Relaxed structures: GaBPSb

In GaBPSb, one Sb atom in 6 (site 3 of 3) was replaced by Si, S or Sn. All runs used one cell of 24 atoms, in which the atoms and the lattice relaxed.

GaBPSb (Cm), relaxed in HSE06:
{"group": "Cm", "cell": {"a": 19.458, "b": 3.757, "c": 6.6, "beta": 108.16}, "sites": [["B", "2a", 0.1746, 0, 0.8404], ["B", "2a", 0.3254, 0, 0.685], ["B", "2a", 0.4953, 0.5, 0.0044], ["Ga", "2a", 0.1806, 0.5, 0.3427], ["Ga", "2a", 0.3317, 0.5, 0.1574], ["Ga", "2a", 0.4936, 0, 0.4743], ["P", "2a", 0.2819, 0, 0.9307], ["P", "2a", 0.3045, 0.5, 0.5024], ["P", "2a", 0.4598, 0.5, 0.253], ["Sb", "2a", 0.1211, 0, 0.0971], ["Sb", "2a", 0.1325, 0.5, 0.6527], ["Sb", "2a", 0.449, 0, 0.8098]]}

GaBPSb (started in Cm), relaxed in HISS:
24
Lattice="-0.0001 -7.4731 0.0002 2.2728 3.7367 -6.158 7.5828 1.8682 6.026" pbc="T T T"
B 2.334 0 -6.073
B 2.334 3.737 -6.074
P 2.306 -3.736 -4.109
P 2.306 0 -4.109
Ga 1.288 -1.868 -3.161
Ga 4.466 0 -3.161
Ga 1.288 1.868 -3.161
Ga 4.466 3.737 -3.161
Sb 7.796 -1.868 -0.99
Sb 7.796 1.869 -0.99
P 4.109 -3.737 -0.713
P 4.109 0 -0.713
Sb 1.205 -5.605 -0.561
Sb 1.205 -1.868 -0.561
Ga 6.344 -3.736 -0.192
Ga 6.344 0.001 -0.192
B 3.364 -5.605 0.158
B 3.364 -1.868 0.158
P 3.458 -5.605 2.203
P 3.458 -1.868 2.203
Sb 6.361 -3.737 2.29
Sb 6.361 0 2.29
B 5.297 -5.605 2.941
B 5.297 -1.869 2.941

Si substituting for Sb (site 3 of 3) in GaBPSb (Cm), 1 in 6, relaxed in r2SCAN:
24
Lattice="-0.0004 -7.3367 0 2.2754 3.6685 -6.1657 7.6255 1.8345 6.0466" pbc="T T T"
P 2.307 -3.648 -4.125
P 2.309 -0.02 -4.125
Ga 4.452 0.009 -3.165
Ga 1.34 1.834 -3.156
Ga 4.448 3.659 -3.169
Ga 1.357 -1.835 -2.935
Sb 7.917 -1.854 -1.006
Sb 7.899 1.858 -1.011
P 4.053 -3.659 -0.728
P 4.079 -0.01 -0.72
Sb 1.214 -5.504 -0.567
Si 1.218 -1.833 -0.498
Ga 6.275 -3.655 -0.195
Ga 6.316 -0.009 -0.184
B 3.379 -5.506 0.148
B 0.163 -3.553 0.072
B 3.213 -1.832 0.135
B 0.165 -0.116 0.073
P 3.471 -5.505 2.197
P 3.449 -1.832 2.178
Sb 6.432 -3.665 2.301
Sb 6.478 -0.002 2.313
B 5.3 -5.514 2.93
B 5.283 -1.822 2.918

Si substituting for Sb (site 3 of 3) in GaBPSb (Cm), 1 in 6, relaxed in PBEsol:
24
Lattice="0.0001 -7.2853 -0.0001 2.2735 3.6426 -6.1408 7.5863 1.8212 6.0098" pbc="T T T"
P 2.303 -3.616 -4.12
P 2.304 -0.027 -4.12
Ga 4.439 0.009 -3.153
Ga 4.434 3.633 -3.158
Ga 1.351 1.821 -3.14
Ga 1.371 -1.821 -2.907
Sb 7.895 -1.844 -1.02
Sb 7.873 1.844 -1.023
P 4.006 -3.63 -0.725
P 4.038 -0.012 -0.715
Sb 1.207 -5.466 -0.56
Si 1.211 -1.82 -0.48
Ga 6.235 -3.628 -0.212
Ga 6.282 -0.013 -0.198
B 0.15 -3.532 0.063
B 3.205 -1.819 0.136
B 0.154 -0.112 0.065
B 3.366 -5.467 0.15
P 3.463 -5.466 2.182
P 3.443 -1.819 2.163
Sb 6.411 -3.64 2.282
Sb 6.462 -0.003 2.297
B 5.284 -5.476 2.906
B 5.265 -1.809 2.896

Si substituting for Sb (site 3 of 3) in GaBPSb (Cm), 1 in 6, relaxed in HSE06:
24
Lattice="0.0001 -7.3029 0.0001 2.2859 3.6516 -6.169 7.6122 1.8254 6.0316" pbc="T T T"
P 2.313 -3.63 -4.139
P 2.314 -0.023 -4.139
Ga 4.457 0.009 -3.175
Ga 1.348 1.825 -3.155
Ga 4.452 3.642 -3.18
Ga 1.364 -1.826 -2.934
Sb 7.93 -1.847 -1.03
Sb 7.911 1.85 -1.034
P 4.038 -3.641 -0.732
P 4.066 -0.011 -0.724
Sb 1.216 -5.479 -0.564
Si 1.219 -1.825 -0.493
Ga 6.265 -3.637 -0.199
Ga 6.309 -0.01 -0.19
B 3.377 -5.48 0.144
B 0.158 -3.543 0.064
B 3.217 -1.824 0.131
B 0.161 -0.11 0.066
P 3.472 -5.48 2.188
P 3.452 -1.824 2.171
Sb 6.424 -3.649 2.296
Sb 6.469 -0.003 2.306
B 5.299 -5.489 2.923
B 5.282 -1.814 2.912

S substituting for Sb (site 3 of 3) in GaBPSb (Cm), 1 in 6, relaxed in r2SCAN:
24
Lattice="-0.1182 -7.5473 -0.0197 2.3687 3.7941 -6.142 7.5619 2.0223 5.9615" pbc="T T T"
P 2.326 -3.747 -4.153
P 2.309 0 -4.091
Ga 4.447 -3.647 -3.171
Ga 4.497 0.119 -3.208
Ga 1.373 1.94 -3.196
Ga 1.341 -1.869 -3.04
Sb 7.881 -1.866 -1.055
Sb 7.683 1.943 -1.022
P 3.952 -3.586 -0.772
P 4.1 0.122 -0.745
Sb 1.124 -5.65 -0.608
S 1.328 -1.671 -0.514
Ga 6.208 -3.621 -0.275
Ga 6.352 -0.031 -0.213
B 0.262 -0.093 0.034
B 9.626 1.658 0.03
B 3.278 -5.554 0.125
B 3.205 -1.645 0.058
P 3.367 -1.766 2.122
P 3.376 -5.568 2.154
Sb 6.292 -3.688 2.216
Sb 6.388 0.046 2.292
B 5.218 -5.587 2.859
B 5.21 -1.821 2.868

S substituting for Sb (site 3 of 3) in GaBPSb (Cm), 1 in 6, relaxed in PBEsol:
24
Lattice="-0.0051 -7.3524 -0.0065 2.3238 3.6723 -6.2128 7.4178 1.8487 5.9628" pbc="T T T"
P 2.374 -3.7 -4.203
P 2.36 0.011 -4.2
Ga 4.471 -0.008 -3.199
Ga 1.38 1.838 -3.179
Ga 4.476 3.683 -3.192
Ga 1.426 -1.851 -3.135
Sb 7.787 -1.874 -1.123
Sb 7.688 1.892 -1.131
P 3.888 -3.643 -0.781
P 3.964 -0.018 -0.755
Sb 1.196 -5.52 -0.59
S 1.174 -1.829 -0.465
Ga 6.141 -3.617 -0.299
Ga 6.264 -0.033 -0.258
B 3.324 -5.511 0.142
B 0.106 -3.552 0.073
B 3.141 -1.829 0.105
B 0.158 -0.147 0.081
P 3.343 -1.832 2.135
P 3.412 -5.513 2.16
Sb 6.287 -3.662 2.198
Sb 6.328 -0.003 2.245
B 5.175 -1.828 2.843
B 5.227 -5.513 2.871

S substituting for Sb (site 3 of 3) in GaBPSb (Cm), 1 in 6, relaxed in HSE06:
24
Lattice="-0.12 -7.5301 -0.0182 2.3721 3.7872 -6.1333 7.5541 2.0185 5.9458" pbc="T T T"
P 2.326 -3.735 -4.155
P 2.308 0 -4.087
Ga 4.445 -3.636 -3.168
Ga 4.497 0.123 -3.203
Ga 1.375 1.94 -3.188
Ga 1.337 -1.862 -3.034
Sb 7.893 -1.852 -1.058
Sb 7.678 1.942 -1.035
P 3.945 -3.577 -0.763
P 4.087 0.122 -0.744
Sb 1.124 -5.644 -0.598
S 1.322 -1.677 -0.511
Ga 6.215 -3.605 -0.276
Ga 6.348 -0.026 -0.22
B 0.265 -0.098 0.026
B 9.612 1.643 0.022
B 3.273 -5.531 0.124
B 3.199 -1.649 0.054
P 3.368 -1.762 2.113
P 3.378 -5.551 2.152
Sb 6.282 -3.677 2.215
Sb 6.377 0.049 2.285
B 5.219 -5.571 2.853
B 5.209 -1.814 2.857

Sn substituting for Sb (site 3 of 3) in GaBPSb (Cm), 1 in 6, relaxed in r2SCAN:
24
Lattice="0.0005 -7.4219 0.0007 2.3031 3.7114 -6.2187 7.6807 1.8544 6.0838" pbc="T T T"
B 2.352 -3.706 -6.123
B 2.363 -0.006 -6.115
P 2.323 -3.688 -4.168
P 2.33 -0.022 -4.163
Ga 4.506 0.009 -3.215
Ga 1.34 1.855 -3.191
Ga 4.502 3.702 -3.217
Ga 1.355 -1.854 -3.097
Sb 7.93 -1.845 -1.013
Sb 7.957 1.846 -1.006
P 4.149 -3.71 -0.735
P 4.136 -0.003 -0.736
Sb 1.211 -5.567 -0.572
Sn 1.231 -1.856 -0.536
Ga 6.376 -3.723 -0.194
Ga 6.352 0.013 -0.187
B 3.402 -5.568 0.15
B 3.409 -1.857 0.175
P 3.5 -5.568 2.207
P 3.525 -1.855 2.209
Sb 6.477 -3.712 2.314
Sb 6.5 0.001 2.318
B 5.342 -5.571 2.954
B 5.356 -1.851 2.97

Sn substituting for Sb (site 3 of 3) in GaBPSb (Cm), 1 in 6, relaxed in PBEsol:
24
Lattice="0.0008 -7.368 0.0005 2.3017 3.6842 -6.1916 7.6472 1.8407 6.0465" pbc="T T T"
B 2.345 -3.676 -6.103
B 2.357 -0.009 -6.094
P 2.319 -3.658 -4.158
P 2.328 -0.026 -4.152
Ga 4.495 0.009 -3.202
Ga 1.348 1.841 -3.172
Ga 4.489 3.675 -3.205
Ga 1.363 -1.841 -3.068
Sb 7.911 -1.83 -1.025
Sb 7.938 1.829 -1.016
P 4.109 -3.68 -0.732
P 4.095 -0.004 -0.733
Sb 1.208 -5.526 -0.564
Sn 1.227 -1.842 -0.515
Ga 6.343 -3.698 -0.21
Ga 6.317 0.012 -0.2
B 3.391 -5.527 0.149
B 3.406 -1.843 0.172
P 3.494 -5.528 2.19
P 3.52 -1.841 2.193
Sb 6.457 -3.685 2.296
Sb 6.484 0.001 2.303
B 5.325 -5.531 2.93
B 5.34 -1.837 2.948

Sn substituting for Sb (site 3 of 3) in GaBPSb (Cm), 1 in 6, relaxed in HSE06:
24
Lattice="0.0006 -7.3857 0.0005 2.3138 3.6931 -6.221 7.67 1.8454 6.069" pbc="T T T"
B 2.363 -3.685 -6.131
B 2.373 -0.009 -6.123
P 2.328 -3.669 -4.178
P 2.335 -0.023 -4.173
Ga 4.511 0.009 -3.225
Ga 1.345 1.846 -3.188
Ga 4.507 3.684 -3.228
Ga 1.36 -1.846 -3.092
Sb 7.947 -1.834 -1.037
Sb 7.973 1.834 -1.029
P 4.136 -3.691 -0.74
P 4.122 -0.002 -0.741
Sb 1.214 -5.539 -0.568
Sn 1.233 -1.847 -0.528
Ga 6.369 -3.705 -0.2
Ga 6.343 0.012 -0.191
B 3.401 -5.54 0.143
B 3.412 -1.848 0.168
P 3.502 -5.541 2.197
P 3.528 -1.846 2.201
Sb 6.47 -3.694 2.307
Sb 6.493 0.001 2.312
B 5.341 -5.544 2.946
B 5.356 -1.843 2.963

Sn substituting for Sb (site 3 of 3) in GaBPSb (Cm), 1 in 6, relaxed in HISS:
24
Lattice="0.0002 -7.3478 0.001 2.2986 3.6747 -6.1908 7.6335 1.8358 6.0445" pbc="T T T"
B 2.348 -3.667 -6.098
B 2.358 -0.008 -6.092
P 2.316 -3.652 -4.15
P 2.322 -0.02 -4.146
Ga 4.484 0.009 -3.206
Ga 1.332 1.837 -3.172
Ga 4.482 3.666 -3.208
Ga 1.345 -1.835 -3.088
Sb 7.904 -1.824 -1.024
Sb 7.931 1.828 -1.02
P 4.126 -3.673 -0.736
P 4.111 -0.003 -0.739
Sb 1.207 -5.512 -0.568
Sn 1.226 -1.838 -0.538
Ga 6.339 -3.685 -0.188
Ga 6.313 0.015 -0.184
B 3.383 -5.512 0.14
B 3.393 -1.839 0.163
P 3.478 -5.512 2.192
P 3.502 -1.837 2.195
Sb 6.437 -3.676 2.301
Sb 6.457 0.001 2.302
B 5.314 -5.516 2.941
B 5.328 -1.834 2.953
